Relaxed structures: Ta6MoC7

One point defect at a time was put into Ta6MoC7: C vacancy (site 3 of 4); Ta vacancy (site 1 of 3). The perfect cell has 42 atoms. Its lattice was held, and the atoms relaxed.

Ta6MoC7 (C2/m), relaxed in r2SCAN:
{"group": "C2/m", "cell": {"a": 10.454, "b": 3.137, "c": 9.45, "beta": 95.66}, "sites": [["C", "2b", 0, 0.5, 0], ["C", "4i", 0.0718, 0, 0.2854], ["C", "4i", 0.1452, 0.5, 0.5719], ["C", "4i", 0.2135, 0, 0.856], ["Mo", "2c", 0, 0, 0.5], ["Ta", "4i", 0.0703, 0.5, 0.7797], ["Ta", "4i", 0.1422, 0, 0.0693], ["Ta", "4i", 0.2103, 0.5, 0.3581]]}

Ta6MoC7 (C2/m), relaxed in PBEsol:
{"group": "C2/m", "cell": {"a": 10.393, "b": 3.122, "c": 9.398, "beta": 95.72}, "sites": [["C", "2b", 0, 0.5, 0], ["C", "4i", 0.0721, 0, 0.2863], ["C", "4i", 0.1438, 0.5, 0.5713], ["C", "4i", 0.2133, 0, 0.8561], ["Mo", "2c", 0, 0, 0.5], ["Ta", "4i", 0.0701, 0.5, 0.7809], ["Ta", "4i", 0.1426, 0, 0.0699], ["Ta", "4i", 0.2119, 0.5, 0.3579]]}

A neutral C vacancy (site 3 of 4) in Ta6MoC7 (C2/m), 42-atom cell, relaxed in r2SCAN:
41
Lattice="-5.227 -4.7058 -0.0051 -5.227 4.7058 -0.0051 0.9412 0 -9.4034" pbc="T T T"
C -4.282 0 -9.403
Ta -8.045 0 -8.788
Ta -2.866 -1.575 -8.741
Ta -2.866 1.575 -8.741
C -6.647 -1.566 -8.053
C -1.419 0 -8.062
C -6.647 1.566 -8.053
Ta -5.268 -3.074 -7.393
Ta -5.268 3.074 -7.393
Ta -5.228 0 -7.308
C -3.793 -1.566 -6.72
C -3.793 1.566 -6.72
Ta -7.578 -1.632 -6.002
Ta -2.396 0 -6.047
Ta -7.578 1.632 -6.002
C -6.19 -3.149 -5.398
C -6.242 0 -5.392
C -6.19 3.149 -5.398
Mo -4.8 -1.541 -4.733
Mo -4.8 1.541 -4.733
Mo 0.437 0 -4.632
C -3.335 -3.129 -4.051
C -3.335 3.129 -4.051
C -3.319 0 -4.038
Ta -1.868 -1.592 -3.355
Ta -7.102 0 -3.407
Ta -1.868 1.592 -3.355
C -5.712 -1.558 -2.685
C -0.503 0 -2.69
C -5.712 1.558 -2.685
Ta -4.291 -3.149 -2.072
Ta -4.294 0 -2.077
Ta -4.291 3.149 -2.072
C -2.861 -1.56 -1.354
C -8.075 0 -1.353
C -2.861 1.56 -1.354
Ta -6.642 -1.584 -0.654
Ta -6.642 1.584 -0.654
Ta -1.391 0 -0.626
C -5.209 -3.139 -0.004
C -5.209 3.139 -0.004

A neutral C vacancy (site 3 of 4) in Ta6MoC7 (C2/m), 42-atom cell, relaxed in PBEsol:
41
Lattice="-5.1964 -4.6829 -0.0024 -5.1964 4.6829 -0.0024 0.9405 0 -9.3511" pbc="T T T"
C -4.239 -3.125 -9.35
C -4.239 3.125 -9.35
C -4.252 0 -9.349
Ta -2.841 -1.568 -8.682
Ta -7.991 0 -8.736
Ta -2.841 1.568 -8.682
C -6.603 -1.559 -8.004
C -1.403 0 -8.016
C -6.603 1.559 -8.004
Ta -5.229 -3.064 -7.353
Ta -5.229 3.064 -7.353
Ta -5.194 0 -7.283
C -3.768 -1.561 -6.674
C -3.768 1.561 -6.674
Ta -7.52 -1.62 -5.967
Ta -2.37 0 -6.017
Ta -7.52 1.62 -5.967
C -6.14 -3.134 -5.36
C -6.14 3.134 -5.36
C -6.179 0 -5.348
Mo -4.755 -1.544 -4.703
Mo -4.755 1.544 -4.703
Mo 0.43 0 -4.599
C -3.325 -3.115 -4.031
C -3.311 0 -4.018
C -3.325 3.115 -4.031
Ta -7.086 0 -3.38
Ta -1.871 -1.579 -3.338
Ta -1.871 1.579 -3.338
C -5.68 -1.55 -2.678
C -0.501 0 -2.678
C -5.68 1.55 -2.678
Ta -4.267 -3.131 -2.047
Ta -4.267 0 -2.048
Ta -4.267 3.131 -2.047
C -2.846 -1.553 -1.345
C -8.028 0 -1.34
C -2.846 1.553 -1.345
Ta -6.606 -1.578 -0.655
Ta -6.606 1.578 -0.655
Ta -1.39 0 -0.632

A neutral Ta vacancy (site 1 of 3) in Ta6MoC7 (C2/m), 42-atom cell, relaxed in r2SCAN:
41
Lattice="-5.227 -4.7058 -0.0051 -5.227 4.7058 -0.0051 0.9412 0 -9.4034" pbc="T T T"
C -4.293 0 -9.342
Ta -2.844 -1.536 -8.839
Ta -2.844 1.536 -8.839
Ta -8.098 0 -8.725
C -6.646 -1.569 -8.063
C -1.41 0 -8.061
C -6.646 1.569 -8.063
Ta -5.216 -3.126 -7.347
Ta -5.226 0 -7.285
Ta -5.216 3.126 -7.347
C -9.019 0 -6.763
C -3.806 -1.569 -6.712
C -3.806 1.569 -6.712
Ta -2.407 0 -6.1
Ta -7.684 -1.584 -6.032
Ta -7.684 1.584 -6.032
C -6.208 -3.136 -5.372
C -6.215 0 -5.367
C -6.208 3.136 -5.372
Mo -9.928 0 -4.798
Mo -4.751 -1.501 -4.598
Mo -4.751 1.501 -4.598
C -3.322 -3.147 -4.023
C -3.359 0 -4.029
C -3.322 3.147 -4.023
Ta -2.003 -1.507 -3.358
Ta -7.012 0 -3.35
Ta -2.003 1.507 -3.358
C -5.729 -1.602 -2.695
C -0.483 0 -2.718
C -5.729 1.602 -2.695
Ta -4.278 -3.08 -2.056
Ta -4.278 3.08 -2.056
C -8.089 0 -1.355
C -2.822 -1.601 -1.341
C -2.822 1.601 -1.341
Ta -6.549 -1.516 -0.72
Ta -1.484 0 -0.685
Ta -6.549 1.516 -0.72
C -5.22 -3.141 -0.018
C -5.22 3.141 -0.018

A neutral Ta vacancy (site 1 of 3) in Ta6MoC7 (C2/m), 42-atom cell, relaxed in PBEsol:
41
Lattice="-5.1964 -4.6829 -0.0024 -5.1964 4.6829 -0.0024 0.9405 0 -9.3511" pbc="T T T"
C -4.259 0 -9.304
Ta -2.823 -1.535 -8.769
Ta -2.823 1.535 -8.769
Ta -8.045 0 -8.679
C -6.601 -1.561 -8.018
C -1.398 0 -8.015
C -6.601 1.561 -8.018
Ta -5.179 -3.113 -7.312
Ta -5.189 0 -7.261
Ta -5.179 3.113 -7.312
C -3.777 -1.562 -6.669
C -8.965 0 -6.705
C -3.777 1.562 -6.669
Ta -2.385 0 -6.051
Ta -7.615 -1.571 -6.002
Ta -7.615 1.571 -6.002
C -6.156 -3.123 -5.333
C -6.165 0 -5.332
C -6.156 3.123 -5.333
Mo -9.868 0 -4.736
Mo -4.726 -1.507 -4.586
Mo -4.726 1.507 -4.586
C -3.308 -3.129 -4.004
C -3.35 0 -4
C -3.308 3.129 -4.004
Ta -1.985 -1.509 -3.34
Ta -6.992 0 -3.329
Ta -1.985 1.509 -3.34
C -5.687 -1.585 -2.683
C -0.479 0 -2.705
C -5.687 1.585 -2.683
Ta -4.255 -3.071 -2.036
Ta -4.255 3.071 -2.036
C -2.817 -1.583 -1.335
C -8.042 0 -1.345
C -2.817 1.583 -1.335
Ta -6.525 -1.515 -0.706
Ta -1.469 0 -0.684
Ta -6.525 1.515 -0.706
C -5.192 -3.125 -0.013
C -5.192 3.125 -0.013
